Relaxed structures: Ag3BiSe4

In Ag3BiSe4, one Se atom in 16 (next to 4 Ag and 2 Bi) was replaced by S or Sb. All runs used one cell of 32 atoms, in which the atoms and the lattice relaxed.

Ag3BiSe4 (C2/m), relaxed in r2SCAN (VASP):
{"group": "C2/m", "cell": {"a": 11.013, "b": 8.083, "c": 4.188, "beta": 90.59}, "sites": [["Ag", "2a", 0, 0, 0], ["Ag", "4f", 0.25, 0.25, 0.5], ["Bi", "2b", 0, 0.5, 0], ["Se", "4h", 0, 0.244, 0.5], ["Se", "4i", 0.2396, 0, 0.8845]]}

S substituting for Se (next to 4 Ag and 2 Bi) in Ag3BiSe4 (C2/m), 1 in 16, relaxed in r2SCAN (VASP):
32
Lattice="0.1104 0 -8.3336 0.0552 -8.0644 -4.1668 -10.9995 0 -0.0301" pbc="T T T"
Se -2.474 -8.054 -12.037
Se 0.138 -6.105 -10.417
Ag -8.108 -6.027 -10.432
Se -5.362 -6.027 -10.432
Ag -2.615 -6.027 -10.432
Se -8.25 -8.054 -8.827
Se -2.743 -4.021 -8.8
Bi -10.879 -4.029 -8.357
Ag -10.884 -0.003 -8.357
Ag -5.37 -3.98 -8.273
Bi -5.382 -0.031 -8.311
Se -8.018 -4.051 -7.873
Ag -8.159 -6.077 -6.272
Ag -2.675 -6.077 -6.258
Se 0.083 -6.1 -6.25
Se -5.417 -6 -6.265
Ag -8.123 -2.015 -6.269
S -5.417 -1.963 -6.265
Ag -2.711 -2.015 -6.261
Se 0.083 -1.971 -6.25
Se -2.816 -4.051 -4.657
Ag -5.464 -3.98 -4.257
Bi 0.045 -4.029 -4.173
Bi -5.452 -0.031 -4.219
Ag 0.05 -0.003 -4.174
Se -8.09 -4.021 -3.731
Se -2.591 -0.02 -3.721
Se -5.472 -2.124 -2.098
Ag -8.217 -2.022 -2.102
Ag -2.727 -2.022 -2.095
Se 0.028 -1.954 -2.083
Se -8.353 -0.02 -0.476

S substituting for Se (next to 4 Ag and 2 Bi) in Ag3BiSe4 (C2/m), 1 in 16, relaxed in PBEsol (VASP):
32
Lattice="0.1085 0 -8.1978 0.0542 -7.8744 -4.0989 -10.9211 0 -0.0311" pbc="T T T"
Se -2.452 -7.864 -11.89
Ag -8.052 -5.88 -10.262
Ag -2.598 -5.88 -10.263
Se -5.325 -5.817 -10.263
Se 0.136 -6.01 -10.247
Se -8.198 -7.864 -8.635
Se -2.734 -3.923 -8.604
Bi -10.801 -3.935 -8.223
Bi -5.35 -0.027 -8.176
Ag 0.108 -0.004 -8.191
Ag -5.335 -3.882 -8.144
Se -7.953 -3.96 -7.794
Ag -8.103 -5.941 -6.169
Ag -2.655 -5.941 -6.159
Se -5.379 -5.815 -6.164
Ag -8.061 -1.971 -6.166
S -5.379 -1.981 -6.164
Ag -2.697 -1.971 -6.161
Se 0.081 -6.012 -6.148
Se 0.081 -1.873 -6.148
Se -2.806 -3.96 -4.534
Ag -5.423 -3.882 -4.184
Bi -5.408 -0.027 -4.152
Bi 0.043 -3.935 -4.105
Ag 0.055 -0.004 -4.105
Se -8.024 -3.923 -3.724
Se -2.561 -0.022 -3.717
Se -5.433 -2.111 -2.065
Ag -8.16 -1.972 -2.069
Ag -2.707 -1.972 -2.061
Se 0.027 -1.861 -2.049
Se -8.306 -0.022 -0.413

Sb substituting for Se (next to 4 Ag and 2 Bi) in Ag3BiSe4 (C2/m), 1 in 16, relaxed in r2SCAN (VASP):
32
Lattice="0.1183 0 -8.4006 0.0592 -8.1084 -4.2003 -11.0495 0 -0.0206" pbc="T T T"
Se -2.519 -8.081 -12.139
Ag -8.148 -6.103 -10.53
Ag -2.606 -6.103 -10.492
Se 0.148 -6.116 -10.501
Se -5.377 -6.004 -10.511
Se -8.234 -8.081 -8.883
Se -2.698 -4.061 -8.916
Ag -5.356 -4.199 -8.47
Ag -10.913 -8.102 -8.425
Bi -10.905 -4.031 -8.413
Bi -5.447 -0.075 -8.431
Se -2.524 -8.051 -7.874
Se -7.986 -3.953 -7.922
Se -5.436 -6.131 -6.311
Se 0.089 -6.085 -6.3
Ag -8.198 -6.014 -6.338
Ag -2.674 -6.014 -6.284
Sb -5.436 -2.407 -6.311
Se 0.089 -1.971 -6.3
Ag -8.234 -1.947 -6.327
Ag -2.638 -1.947 -6.295
Se -8.348 -8.051 -4.747
Se -2.886 -3.953 -4.7
Ag 0.041 -8.102 -4.197
Ag -5.516 -4.199 -4.151
Bi 0.033 -4.031 -4.208
Bi -5.425 -0.075 -4.191
Se -8.174 -4.061 -3.705
Ag -8.279 -2.007 -2.116
Se -5.495 -2.032 -2.11
Ag -2.711 -2.007 -2.105
Se 0.03 -1.958 -2.1

Sb substituting for Se (next to 4 Ag and 2 Bi) in Ag3BiSe4 (C2/m), 1 in 16, relaxed in PBEsol (VASP):
32
Lattice="0.1095 0 -8.2918 0.0548 -7.9145 -4.1459 -10.9617 0 -0.0307" pbc="T T T"
Se -2.486 -7.892 -12.029
Ag -8.094 -5.969 -10.405
Ag -2.594 -5.969 -10.355
Se 0.137 -6.019 -10.365
Se -5.344 -5.855 -10.38
Se -2.705 -3.969 -8.767
Se -8.202 -7.892 -8.731
Ag -5.334 -4.092 -8.382
Ag -10.842 -7.903 -8.32
Bi -10.827 -3.936 -8.318
Bi -5.403 -0.063 -8.331
Se -7.94 -3.858 -7.874
Se -2.504 -7.854 -7.806
Ag -8.142 -5.861 -6.266
Se 0.082 -5.998 -6.219
Se -5.399 -5.9 -6.234
Ag -2.656 -5.861 -6.203
Sb -5.399 -2.354 -6.234
Ag -8.18 -1.909 -6.247
Ag -2.618 -1.909 -6.222
Se 0.082 -1.866 -6.219
Se -8.293 -7.854 -4.662
Se -2.858 -3.858 -4.594
Bi 0.03 -3.936 -4.15
Ag 0.045 -7.903 -4.148
Ag -5.464 -4.092 -4.087
Bi -5.394 -0.063 -4.137
Se -8.093 -3.969 -3.702
Se -5.453 -2.062 -2.088
Ag -8.207 -1.966 -2.093
Ag -2.7 -1.966 -2.084
Se 0.027 -1.864 -2.073
